Relaxed structures from a DFT study of Y on Si's site in GeSi (F-43m)

They can include metastable forms and reference structures, such as a clean host or a free molecule. Learned potentials proposed many of the starting structures, and made any amorphous part.

A periodic cell (Ge27Si26Y, charge -1), relaxed in r2SCAN:
54
Lattice="-8.3202 0 8.3202 0 8.3202 8.3202 -8.3202 8.3202 0" pbc="T T T"
Ge -2.819 5.516 2.792
Ge -8.358 11.019 2.836
Si -6.93 7.006 4.082
Si -4.183 4.142 4.195
Si -9.725 9.664 4.178
Ge -5.596 5.614 5.491
Ge -8.33 8.278 5.549
Ge -5.562 11.04 5.546
Ge -2.793 8.309 5.564
Ge -11.115 11.01 5.559
Ge -8.344 13.827 5.605
Si -7.001 4.209 6.905
Si -9.717 6.895 6.948
Si -4.175 6.929 6.95
Si -6.958 9.677 6.949
Si -12.518 9.59 6.963
Si -9.757 12.455 6.96
Ge -4.694 3.607 7.48
Ge -5.568 8.294 8.346
Ge -2.762 11.036 8.349
Ge -8.344 11.068 8.335
Ge -5.551 13.833 8.333
Ge -8.375 5.504 8.392
Ge -11.104 8.243 8.367
Ge -16.512 8.362 8.423
Ge -11.062 13.916 8.377
Y -14.828 10.488 9.214
Si -6.96 6.911 9.741
Si -9.729 9.68 9.723
Si -4.17 9.673 9.739
Si -6.948 12.458 9.723
Si -9.65 15.306 9.712
Si -9.744 4.112 9.794
Si -12.52 6.91 9.765
Si -12.474 12.511 9.797
Ge -13.97 8.4 10.939
Ge -8.358 8.284 11.131
Ge -11.117 11.041 11.138
Ge -5.561 11.065 11.118
Ge -8.329 13.854 11.108
Ge -11.098 16.592 11.115
Ge -13.942 13.824 11.167
Si -9.739 6.886 12.52
Si -12.529 9.614 12.467
Si -6.946 9.675 12.505
Si -15.335 12.436 12.539
Si -9.71 12.462 12.497
Si -12.494 15.208 12.506
Ge -8.352 11.035 13.902
Ge -11.115 13.808 13.901
Ge -13.922 16.553 13.884
Si -9.695 9.608 15.307
Si -12.499 12.411 15.287
Si -15.312 15.215 15.298

A periodic cell (Ge27Si26Y, charge +1), relaxed in r2SCAN:
54
Lattice="-8.3202 0 8.3202 0 8.3202 8.3202 -8.3202 8.3202 0" pbc="T T T"
Ge -8.316 5.546 2.772
Ge -0.468 2.95 3.245
Si -4.19 4.175 4.127
Si -6.916 6.998 4.073
Si -9.828 9.502 4.282
Ge -5.551 5.623 5.474
Ge -2.775 2.836 5.553
Ge -8.291 8.227 5.601
Ge -5.533 11.022 5.556
Si -6.898 4.144 6.825
Si -12.36 9.495 6.821
Si -4.143 6.93 6.916
Si -9.686 6.81 6.95
Si -6.938 9.675 6.952
Si -9.671 12.499 6.969
Ge -5.06 2.969 7.835
Ge -2.699 5.627 8.325
Ge -5.545 8.273 8.319
Ge -2.783 11.023 8.306
Ge -8.306 11.072 8.333
Ge -5.543 13.862 8.319
Ge -8.274 5.431 8.361
Ge -11.033 8.221 8.352
Ge -16.49 8.479 8.47
Si -9.804 4.139 9.735
Si -6.931 6.891 9.706
Si -12.559 6.989 9.724
Si -9.685 9.674 9.702
Si -4.176 9.674 9.712
Y -15.243 10.746 9.701
Si -12.373 12.465 9.674
Si -6.93 12.486 9.706
Si -9.619 15.319 9.694
Ge -14.014 8.472 10.937
Ge -13.912 13.748 11.049
Ge -11.155 5.614 11.089
Ge -8.318 8.272 11.095
Ge -11.079 11.023 11.106
Ge -5.557 11.071 11.08
Ge -11.15 16.546 11.067
Si -12.514 9.624 12.441
Si -9.72 6.928 12.496
Si -6.924 9.673 12.461
Si -9.684 12.445 12.46
Si -12.499 15.128 12.461
Si -15.289 12.461 12.585
Ge -13.892 16.544 13.812
Ge -11.093 8.336 13.864
Ge -8.329 11.023 13.854
Ge -11.092 13.775 13.865
Ge -16.633 13.943 13.938
Si -9.67 9.626 15.286
Si -12.497 12.441 15.27
Si -15.266 15.316 15.341

A periodic cell (Ge27Si26Y, atomic moments summing to 0.6 μB), relaxed in r2SCAN:
54
Lattice="-8.3202 0 8.3202 0 8.3202 8.3202 -8.3202 8.3202 0" pbc="T T T"
Ge -2.801 5.55 2.778
Ge -8.309 5.563 2.767
Ge -8.533 11.085 2.999
Si -6.92 7.03 4.066
Si -4.183 4.166 4.16
Si -9.809 9.628 4.268
Ge -5.569 5.644 5.461
Ge -5.536 11.04 5.538
Ge -8.319 8.274 5.563
Ge -11.156 11.091 5.612
Ge -8.32 13.876 5.588
Si -6.958 4.216 6.838
Si -9.7 6.87 6.94
Si -4.147 6.941 6.922
Si -12.48 9.519 6.942
Si -6.94 9.685 6.937
Si -9.708 12.489 6.962
Ge -4.824 3.368 7.603
Ge -5.545 8.296 8.321
Ge -2.758 11.041 8.315
Ge -8.315 11.08 8.325
Ge -11.003 13.973 8.348
Ge -8.324 5.489 8.368
Ge -11.062 8.227 8.375
Ge -16.463 8.454 8.43
Y -14.962 10.648 9.448
Si -6.934 6.917 9.711
Si -9.695 9.687 9.705
Si -4.161 9.684 9.715
Si -12.383 12.54 9.735
Si -6.931 12.483 9.706
Si -9.607 15.36 9.702
Si -9.748 4.122 9.756
Si -12.522 6.931 9.753
Ge -13.959 8.434 10.931
Ge -8.327 8.287 11.107
Ge -11.083 11.046 11.112
Ge -5.549 11.079 11.088
Ge -13.916 13.809 11.101
Ge -11.11 16.596 11.1
Si -12.504 9.629 12.447
Si -9.718 6.911 12.498
Si -6.924 9.687 12.475
Si -15.299 12.447 12.534
Si -9.685 12.477 12.465
Si -12.484 15.187 12.48
Ge -13.914 16.548 13.844
Ge -11.088 8.329 13.865
Ge -8.333 11.044 13.863
Ge -11.098 13.803 13.876
Si -9.668 9.63 15.284
Si -12.488 12.431 15.268
Si -15.291 15.26 15.308
Ge -13.856 13.853 16.635

A periodic cell (Ge64Si63Y, charge -1), relaxed in r2SCAN:
128
Lattice="-11.0936 0 11.0936 0 11.0936 11.0936 -11.0936 11.0936 0" pbc="T T T"
Ge -2.765 0.004 2.769
Ge -5.548 2.775 2.774
Ge -8.324 5.555 2.77
Ge -2.802 5.566 2.782
Ge -11.085 8.347 2.765
Ge -5.547 8.314 2.772
Ge -11.122 13.844 2.811
Si -9.684 9.775 4.099
Si -4.175 4.172 4.17
Si -6.937 6.942 4.162
Si -12.49 12.492 4.167
Ge -8.317 2.777 5.545
Ge -2.768 2.78 5.539
Ge -11.093 5.556 5.539
Ge -13.864 8.322 5.543
Ge -8.329 8.377 5.496
Ge -11.089 11.098 5.533
Ge -5.565 5.545 5.56
Ge -0.01 5.565 5.576
Ge -2.777 8.325 5.55
Si -4.165 6.936 6.939
Si -9.716 7.001 6.875
Si -12.472 9.711 6.928
Si -6.933 9.714 6.929
Si -15.219 12.464 6.896
Si -9.71 12.488 6.928
Si -12.494 15.265 6.948
Si -6.942 4.156 6.953
Ge -8.36 5.608 8.27
Ge -11.094 8.325 8.316
Ge -5.554 8.322 8.325
Ge -13.857 11.088 8.313
Ge -8.323 11.098 8.316
Ge -16.618 13.805 8.29
Ge -11.096 13.87 8.319
Ge -13.884 16.635 8.342
Ge -11.095 19.402 8.317
Si -9.767 4.21 9.667
Si -12.476 6.928 9.704
Si -6.941 6.937 9.714
Si -15.244 9.702 9.702
Si -9.708 9.714 9.706
Si -4.159 9.714 9.703
Si -18.017 12.39 9.694
Si -12.48 12.484 9.705
Si -6.933 12.482 9.705
Si -15.283 15.247 9.714
Si -9.708 15.259 9.705
Si -12.485 18.032 9.709
Ge -7.482 3.588 10.262
Ge -13.845 2.765 11.098
Ge -16.635 5.546 11.091
Ge -11.129 5.541 11.139
Ge -19.408 8.335 11.091
Ge -13.86 8.316 11.091
Ge -8.322 8.328 11.096
Ge -2.729 8.371 11.098
Ge -16.628 11.049 11.122
Ge -22.1 11.145 11.138
Ge -11.096 11.095 11.095
Ge -5.544 11.097 11.094
Ge -13.868 13.87 11.088
Ge -8.317 13.872 11.092
Ge -11.093 16.645 11.094
Ge -16.599 16.696 11.138
Y -20.359 13.185 11.989
Si -12.505 4.159 12.544
Si -15.259 6.943 12.481
Si -9.711 6.941 12.484
Si -18.035 9.707 12.522
Si -12.483 9.712 12.482
Si -6.932 9.714 12.481
Si -15.254 12.485 12.475
Si -9.705 12.486 12.477
Si -4.157 12.487 12.48
Si -12.481 15.259 12.477
Si -6.933 15.261 12.482
Si -9.706 18.041 12.474
Si -15.201 18.092 12.488
Si -12.431 20.858 12.461
Si -17.999 15.297 12.55
Ge -19.464 11.17 13.761
Ge -8.37 5.544 13.909
Ge -11.098 8.324 13.871
Ge -5.544 8.324 13.868
Ge -13.873 11.095 13.868
Ge -8.322 11.095 13.867
Ge -16.639 13.84 13.896
Ge -11.094 13.868 13.866
Ge -13.858 16.653 13.865
Si -18.047 12.43 15.242
Si -15.248 15.264 15.248
Si -12.469 18.042 15.244
Si -15.251 20.804 15.246
Si -12.487 6.94 15.26
Si -15.26 9.71 15.257
Si -9.708 9.712 15.255
Si -12.481 12.483 15.252
Si -6.933 12.482 15.253
Si -20.863 15.254 15.285
Si -9.706 15.26 15.251
Si -18.025 18.023 15.252
Ge -8.318 8.317 16.635
Ge -16.639 11.103 16.644
Ge -11.096 11.095 16.643
Ge -19.416 13.859 16.62
Ge -13.864 13.874 16.638
Ge -16.64 16.636 16.641
Ge -16.635 22.181 16.632
Si -12.484 9.711 18.032
Si -15.254 12.484 18.022
Si -9.702 12.482 18.025
Si -18.034 15.245 18.019
Si -12.474 15.262 18.025
Si -20.801 18.035 18.031
Si -15.249 18.027 18.024
Si -18.023 20.796 18.02
Ge -13.877 11.104 19.407
Ge -11.119 13.835 19.415
Ge -16.638 13.868 19.412
Ge -19.41 16.64 19.409
Ge -13.867 16.634 19.415
Ge -16.638 19.408 19.413
Ge -19.446 22.14 19.403
Si -12.474 12.426 20.818
Si -15.245 15.244 20.809
Si -18.029 18.029 20.804
Si -20.844 20.792 20.806

A periodic cell (Ge64Si63Y, charge +1), relaxed in r2SCAN:
128
Lattice="-11.0936 0 11.0936 0 11.0936 11.0936 -11.0936 11.0936 0" pbc="T T T"
Ge -5.56 5.556 0.002
Ge -8.325 5.566 2.769
Ge -2.828 5.615 2.788
Ge -11.088 8.358 2.769
Ge -0.458 3.004 3.229
Si -9.68 9.772 4.108
Si -4.179 4.172 4.156
Si -6.943 6.959 4.153
Si -12.608 12.336 4.292
Ge -11.092 5.557 5.535
Ge -5.554 5.572 5.541
Ge -8.325 8.37 5.513
Ge -2.814 2.804 5.591
Ge -0.014 5.616 5.604
Ge -11.068 11.049 5.594
Ge -8.302 13.837 5.561
Si -6.94 4.172 6.914
Si -4.161 6.946 6.934
Si -9.716 6.981 6.891
Si -6.933 9.721 6.928
Si -15.255 12.458 6.935
Si -12.486 9.679 6.958
Si -9.712 12.485 6.952
Si -12.475 15.267 6.956
Ge -5.507 2.804 8.282
Ge -8.307 5.616 8.265
Ge -2.766 5.575 8.33
Ge -11.093 8.297 8.343
Ge -5.541 8.342 8.317
Ge -13.86 11.088 8.329
Ge -8.318 11.092 8.326
Ge -11.092 13.872 8.336
Ge -5.551 13.865 8.325
Ge -8.321 16.652 8.333
Si -9.689 4.179 9.623
Si -17.899 12.334 9.584
Si -12.474 6.886 9.715
Si -6.93 6.958 9.703
Si -15.23 9.678 9.704
Si -9.71 9.708 9.708
Si -4.152 9.722 9.708
Si -12.477 12.481 9.712
Si -6.938 12.484 9.713
Si -15.233 15.267 9.715
Si -9.707 15.267 9.717
Si -12.47 18.051 9.718
Ge -7.858 3.014 10.632
Ge -11.063 5.506 11.125
Ge -5.492 5.617 11.081
Ge -13.845 8.297 11.098
Ge -8.321 8.327 11.096
Ge -19.419 8.358 11.101
Ge -2.733 8.372 11.098
Ge -16.595 11.046 11.122
Ge -11.09 11.091 11.098
Ge -5.551 11.091 11.095
Ge -2.787 13.839 11.076
Ge -13.853 13.872 11.098
Ge -8.323 13.87 11.097
Ge -11.088 16.657 11.101
Ge -22.082 11.24 11.2
Si -12.563 4.178 12.498
Si -9.707 6.938 12.48
Si -15.295 6.978 12.472
Si -12.479 9.709 12.479
Si -6.934 9.707 12.485
Si -18.079 9.77 12.51
Si -15.237 12.484 12.477
Si -9.707 12.486 12.482
Si -4.176 12.485 12.486
Y -20.798 13.455 12.477
Si -17.944 15.271 12.465
Si -12.473 15.268 12.482
Si -6.944 15.266 12.482
Si -15.21 18.076 12.487
Si -9.708 18.056 12.481
Si -12.426 20.867 12.457
Ge -8.354 5.504 13.838
Ge -2.819 11.049 13.847
Ge -19.522 11.238 13.759
Ge -11.092 8.326 13.866
Ge -16.674 8.367 13.864
Ge -13.863 11.091 13.87
Ge -8.324 11.091 13.865
Ge -16.627 13.838 13.888
Ge -11.092 13.871 13.866
Ge -5.56 13.872 13.866
Ge -13.856 16.654 13.868
Ge -16.662 19.389 13.867
Si -18.046 12.434 15.236
Si -6.939 12.482 15.25
Si -15.243 15.26 15.248
Si -9.706 15.267 15.244
Si -18.036 17.979 15.247
Si -12.468 18.05 15.243
Si -12.484 6.958 15.259
Si -15.261 9.72 15.255
Si -9.703 9.707 15.254
Si -12.475 12.483 15.251
Si -20.821 15.269 15.339
Si -15.28 20.772 15.26
Ge -13.872 8.341 16.646
Ge -16.637 11.11 16.645
Ge -11.094 11.09 16.637
Ge -5.555 11.089 16.634
Ge -13.862 13.865 16.639
Ge -8.323 13.872 16.627
Ge -16.637 16.621 16.645
Ge -19.416 19.389 16.621
Ge -13.869 19.404 16.641
Si -12.481 9.721 18.036
Si -15.255 12.489 18.027
Si -9.702 12.484 18.011
Si -18.035 15.26 18.038
Si -12.471 15.259 18.018
Si -15.254 18.02 18.028
Si -18.023 20.773 18.003
Si -20.794 18.075 18.072
Ge -8.344 11.049 19.371
Ge -13.872 11.112 19.409
Ge -11.111 13.838 19.402
Ge -13.871 16.619 19.411
Ge -16.641 19.404 19.413
Ge -11.089 8.371 19.454
Si -12.464 12.435 20.818
Si -15.265 15.259 20.809
Si -18.039 18.049 20.813
Si -20.826 20.866 20.856

A periodic cell (Ge64Si63Y, atomic moments summing to 0.6 μB), relaxed in r2SCAN:
128
Lattice="-11.0936 0 11.0936 0 11.0936 11.0936 -11.0936 11.0936 0" pbc="T T T"
Ge -5.55 5.549 0.002
Ge -5.553 2.776 2.777
Ge -8.325 5.556 2.773
Ge -2.803 5.579 2.785
Ge -5.557 8.327 2.775
Ge -11.087 8.353 2.77
Ge -0.201 2.794 2.983
Si -9.689 9.781 4.103
Si -4.176 4.171 4.167
Si -6.943 6.949 4.162
Si -12.578 12.426 4.256
Ge -8.321 2.777 5.542
Ge -11.094 5.56 5.538
Ge -13.869 8.318 5.549
Ge -8.33 8.381 5.501
Ge -8.315 13.85 5.543
Ge -2.811 2.79 5.585
Ge -5.56 5.557 5.552
Ge -0.011 5.576 5.577
Ge -2.778 8.328 5.553
Ge -11.09 11.077 5.564
Si -6.941 4.162 6.937
Si -4.165 6.94 6.939
Si -9.719 7.001 6.879
Si -12.481 9.696 6.948
Si -6.934 9.718 6.93
Si -15.251 12.464 6.931
Si -9.714 12.486 6.939
Si -12.488 15.265 6.951
Ge -8.333 5.621 8.257
Ge -2.78 5.557 8.336
Ge -11.097 8.311 8.333
Ge -5.549 8.331 8.325
Ge -13.863 11.091 8.324
Ge -8.323 11.096 8.32
Ge -16.63 13.843 8.31
Ge -11.096 13.872 8.327
Ge -5.547 13.865 8.323
Ge -8.32 16.644 8.323
Ge -11.095 19.417 8.33
Si -9.739 4.218 9.63
Si -12.476 6.905 9.714
Si -6.936 6.947 9.71
Si -15.239 9.691 9.706
Si -9.709 9.711 9.708
Si -4.156 9.719 9.708
Si -17.98 12.345 9.663
Si -12.48 12.484 9.71
Si -6.937 12.482 9.71
Si -15.259 15.256 9.717
Si -9.709 15.263 9.711
Si -12.481 18.039 9.717
Ge -7.632 3.361 10.411
Ge -11.099 5.523 11.143
Ge -19.414 8.339 11.096
Ge -13.854 8.306 11.098
Ge -8.322 8.328 11.098
Ge -2.726 8.38 11.103
Ge -16.61 11.043 11.135
Ge -11.094 11.094 11.097
Ge -5.546 11.098 11.097
Ge -13.862 13.872 11.096
Ge -8.321 13.871 11.095
Ge -2.767 13.851 11.09
Ge -16.579 16.713 11.111
Ge -11.09 16.651 11.1
Ge -22.086 11.182 11.153
Y -20.543 13.313 12.198
Si -12.522 4.152 12.532
Si -15.269 6.95 12.482
Si -9.71 6.944 12.484
Si -18.05 9.722 12.522
Si -12.481 9.71 12.482
Si -6.932 9.712 12.484
Si -15.243 12.484 12.48
Si -9.706 12.486 12.48
Si -4.164 12.486 12.487
Si -17.953 15.306 12.521
Si -12.476 15.263 12.482
Si -6.938 15.261 12.485
Si -9.707 18.047 12.483
Si -15.199 18.094 12.492
Si -12.424 20.871 12.466
Ge -19.48 11.193 13.758
Ge -8.369 5.526 13.876
Ge -11.097 8.327 13.873
Ge -13.867 11.09 13.873
Ge -8.322 11.093 13.868
Ge -2.792 11.075 13.864
Ge -16.63 13.835 13.897
Ge -11.093 13.867 13.867
Ge -13.855 16.655 13.867
Ge -16.651 19.404 13.872
Si -18.048 12.43 15.243
Si -15.246 15.266 15.25
Si -12.471 18.05 15.246
Si -12.485 6.945 15.26
Si -15.26 9.711 15.259
Si -9.705 9.71 15.257
Si -12.479 12.483 15.254
Si -6.936 12.482 15.255
Si -20.848 15.247 15.3
Si -9.708 15.262 15.251
Si -18.032 18 15.251
Si -15.269 20.789 15.256
Ge -16.636 11.106 16.646
Ge -11.097 11.09 16.641
Ge -5.55 11.089 16.639
Ge -13.863 13.87 16.639
Ge -16.641 16.628 16.646
Ge -19.415 19.399 16.631
Si -12.483 9.713 18.034
Si -15.253 12.486 18.025
Si -9.704 12.482 18.018
Si -18.035 15.248 18.029
Si -12.474 15.264 18.023
Si -20.802 18.042 18.042
Si -15.253 18.023 18.028
Si -18.025 20.784 18.016
Ge -8.359 11.042 19.388
Ge -13.874 11.107 19.408
Ge -11.116 13.835 19.407
Ge -13.871 16.627 19.417
Ge -16.64 19.406 19.415
Si -12.471 12.431 20.819
Si -15.255 15.248 20.811
Si -18.033 18.035 20.808
Si -20.841 20.81 20.823

A periodic cell (Ge64Si63Y, charge -1), relaxed in r2SCAN:
128
Lattice="-11.0936 0 11.0936 0 11.0936 11.0936 -11.0936 11.0936 0" pbc="T T T"
Ge -2.762 0.007 2.769
Ge -5.546 2.776 2.775
Ge -8.322 5.555 2.772
Ge -2.795 5.565 2.776
Ge -5.542 8.31 2.774
Ge -11.082 8.352 2.762
Ge -11.114 13.841 2.799
Si -9.679 9.765 4.109
Si -4.167 4.168 4.167
Si -6.934 6.937 4.165
Si -12.488 12.496 4.168
Ge -5.539 0 5.54
Ge -8.318 2.779 5.545
Ge -2.767 2.78 5.538
Ge -11.092 5.567 5.534
Ge -13.864 8.326 5.543
Ge -8.324 8.371 5.505
Ge -11.088 11.101 5.532
Ge -5.563 5.543 5.561
Ge -0.004 5.564 5.567
Ge -2.779 8.325 5.552
Ge -5.541 11.101 5.561
Si -4.169 6.933 6.94
Si -9.717 6.997 6.874
Si -12.472 9.713 6.927
Si -6.931 9.708 6.934
Si -15.218 12.47 6.896
Si -9.708 12.487 6.928
Si -12.491 15.261 6.939
Si -6.943 4.151 6.955
Ge -8.368 5.599 8.27
Ge -16.642 8.323 8.321
Ge -11.096 8.327 8.314
Ge -5.561 8.315 8.332
Ge -13.861 11.095 8.309
Ge -8.322 11.1 8.316
Ge -2.791 11.104 8.31
Ge -16.612 13.813 8.289
Ge -11.098 13.871 8.319
Ge -13.884 16.637 8.337
Ge -11.095 19.402 8.314
Si -9.773 4.201 9.664
Si -12.48 6.933 9.704
Si -6.943 6.916 9.715
Si -15.247 9.709 9.701
Si -9.707 9.709 9.703
Si -4.161 9.708 9.701
Si -18.005 12.401 9.685
Si -12.482 12.481 9.705
Si -6.933 12.482 9.705
Si -15.278 15.244 9.716
Si -9.71 15.258 9.705
Si -12.488 18.031 9.708
Ge -7.502 3.58 10.277
Ge -13.851 2.774 11.097
Ge -11.13 5.547 11.129
Ge -16.64 5.554 11.091
Ge -19.415 8.344 11.096
Ge -13.866 8.321 11.089
Ge -8.319 8.325 11.091
Ge -2.736 8.369 11.097
Ge -22.134 11.143 11.109
Ge -16.635 11.058 11.122
Ge -11.095 11.095 11.094
Ge -5.543 11.099 11.092
Ge -13.867 13.873 11.091
Ge -8.319 13.874 11.092
Ge -11.095 16.648 11.094
Ge -16.596 16.689 11.142
Y -20.348 13.11 11.991
Si -12.499 4.152 12.54
Si -15.257 6.94 12.48
Si -9.709 6.937 12.48
Si -18.032 9.703 12.527
Si -12.483 9.708 12.481
Si -6.93 9.709 12.478
Si -15.254 12.484 12.48
Si -9.706 12.484 12.478
Si -4.155 12.485 12.479
Si -17.989 15.29 12.548
Si -12.481 15.258 12.479
Si -6.932 15.259 12.482
Si -9.704 18.038 12.475
Si -15.198 18.087 12.488
Si -12.438 20.851 12.455
Ge -19.434 11.163 13.8
Ge -8.358 5.548 13.903
Ge -11.099 8.321 13.871
Ge -5.543 8.325 13.868
Ge -13.872 11.095 13.87
Ge -8.321 11.095 13.866
Ge -16.634 13.845 13.906
Ge -11.095 13.871 13.867
Ge -13.854 16.663 13.865
Si -15.243 15.267 15.247
Si -12.467 18.048 15.242
Si -15.25 20.805 15.245
Si -12.488 6.935 15.261
Si -15.261 9.705 15.259
Si -9.708 9.708 15.256
Si -18.034 12.44 15.261
Si -12.483 12.484 15.254
Si -6.933 12.481 15.253
Si -20.859 15.246 15.275
Si -9.706 15.258 15.252
Si -18.024 18.025 15.255
Ge -8.317 8.32 16.639
Ge -11.099 11.095 16.644
Ge -19.416 13.868 16.627
Ge -13.866 13.881 16.639
Ge -16.639 16.639 16.644
Si -12.486 9.706 18.034
Si -15.253 12.488 18.022
Si -9.708 12.484 18.026
Si -18.035 15.251 18.024
Si -12.476 15.268 18.017
Si -20.801 18.032 18.03
Si -15.252 18.031 18.025
Si -18.023 20.801 18.02
Ge -8.35 11.059 19.407
Ge -11.133 13.846 19.406
Ge -16.638 13.873 19.412
Ge -19.412 16.648 19.414
Ge -13.871 16.64 19.413
Si -12.488 12.438 20.806
Si -15.25 15.25 20.809
Si -18.034 18.038 20.807
Si -20.847 20.792 20.803

A periodic cell (Ge64Si63Y, charge +1), relaxed in r2SCAN:
128
Lattice="-11.0936 0 11.0936 0 11.0936 11.0936 -11.0936 11.0936 0" pbc="T T T"
Ge -5.56 5.562 0.003
Ge -8.324 5.567 2.771
Ge -2.825 5.609 2.794
Ge -11.085 8.363 2.766
Ge -0.451 3.016 3.224
Si -9.674 9.762 4.116
Si -4.176 4.163 4.161
Si -6.938 6.954 4.156
Si -12.609 12.347 4.292
Ge -11.092 5.562 5.535
Ge -5.551 5.568 5.543
Ge -8.32 8.362 5.523
Ge -2.818 2.792 5.594
Ge -0.02 5.608 5.599
Ge -11.071 11.052 5.587
Ge -8.303 13.844 5.563
Si -6.932 4.163 6.919
Si -4.161 6.944 6.935
Si -9.711 6.97 6.898
Si -6.931 9.722 6.928
Si -15.251 12.448 6.933
Si -12.484 9.677 6.956
Si -9.712 12.482 6.95
Si -12.481 15.257 6.952
Ge -5.496 2.792 8.272
Ge -8.301 5.606 8.273
Ge -2.768 5.571 8.328
Ge -11.091 8.298 8.341
Ge -5.541 8.343 8.316
Ge -13.858 11.087 8.329
Ge -8.319 11.094 8.326
Ge -11.091 13.874 8.334
Ge -5.553 13.869 8.327
Ge -8.323 16.657 8.334
Si -9.699 4.181 9.633
Si -17.896 12.351 9.579
Si -12.482 6.89 9.709
Si -6.928 6.957 9.703
Si -15.233 9.679 9.702
Si -9.713 9.708 9.708
Si -4.151 9.722 9.705
Si -12.478 12.482 9.71
Si -6.939 12.483 9.714
Si -15.237 15.257 9.707
Si -9.708 15.267 9.715
Si -12.473 18.049 9.716
Ge -7.866 3.024 10.639
Ge -11.071 5.523 11.124
Ge -5.499 5.605 11.075
Ge -13.849 8.301 11.098
Ge -8.319 8.332 11.092
Ge -19.421 8.361 11.103
Ge -2.747 8.364 11.097
Ge -16.602 11.053 11.117
Ge -11.091 11.099 11.098
Ge -5.55 11.095 11.093
Ge -2.789 13.845 11.078
Ge -13.855 13.874 11.098
Ge -8.322 13.875 11.096
Ge -11.089 16.659 11.1
Ge -22.111 11.228 11.17
Si -12.434 20.857 12.45
Si -12.562 4.181 12.497
Si -9.708 6.947 12.482
Si -15.292 6.973 12.477
Si -12.48 9.709 12.477
Si -6.934 9.709 12.486
Si -18.072 9.763 12.514
Si -15.238 12.481 12.476
Si -9.707 12.488 12.482
Si -4.175 12.483 12.487
Y -20.799 13.394 12.48
Si -17.952 15.274 12.472
Si -12.473 15.267 12.481
Si -6.942 15.266 12.482
Si -15.217 18.065 12.485
Si -9.707 18.052 12.481
Ge -8.349 5.522 13.845
Ge -2.811 11.054 13.847
Ge -19.49 11.227 13.79
Ge -11.097 8.332 13.871
Ge -5.566 8.299 13.865
Ge -16.667 8.363 13.867
Ge -13.863 11.094 13.871
Ge -8.323 11.098 13.865
Ge -16.624 13.844 13.886
Ge -11.092 13.875 13.866
Ge -5.56 13.875 13.865
Ge -13.854 16.658 13.866
Si -18.035 12.448 15.246
Si -12.475 12.483 15.249
Si -15.239 15.261 15.245
Si -9.705 15.266 15.246
Si -12.466 18.052 15.241
Si -12.486 6.956 15.261
Si -15.262 9.722 15.258
Si -9.703 9.71 15.255
Si -6.936 12.482 15.251
Si -20.815 15.274 15.335
Si -18.03 17.986 15.255
Si -15.275 20.773 15.258
Ge -13.873 8.343 16.648
Ge -8.325 8.302 16.624
Ge -11.096 11.095 16.639
Ge -5.554 11.088 16.632
Ge -13.862 13.869 16.635
Ge -8.322 13.874 16.629
Ge -16.636 16.62 16.647
Ge -13.87 19.404 16.642
Ge -16.633 11.115 16.65
Si -12.483 9.722 18.037
Si -15.254 12.496 18.027
Si -9.7 12.483 18.013
Si -18.036 15.26 18.042
Si -12.471 15.259 18.012
Si -15.253 18.017 18.028
Si -18.022 20.775 18.007
Si -20.798 18.067 18.067
Ge -11.092 8.366 19.444
Ge -13.877 11.117 19.405
Ge -8.341 11.056 19.378
Ge -11.111 13.844 19.398
Ge -13.873 16.616 19.409
Ge -16.64 19.404 19.412
Si -12.473 12.449 20.808
Si -15.269 15.258 20.811
Si -18.04 18.05 20.814
Si -20.83 20.857 20.848
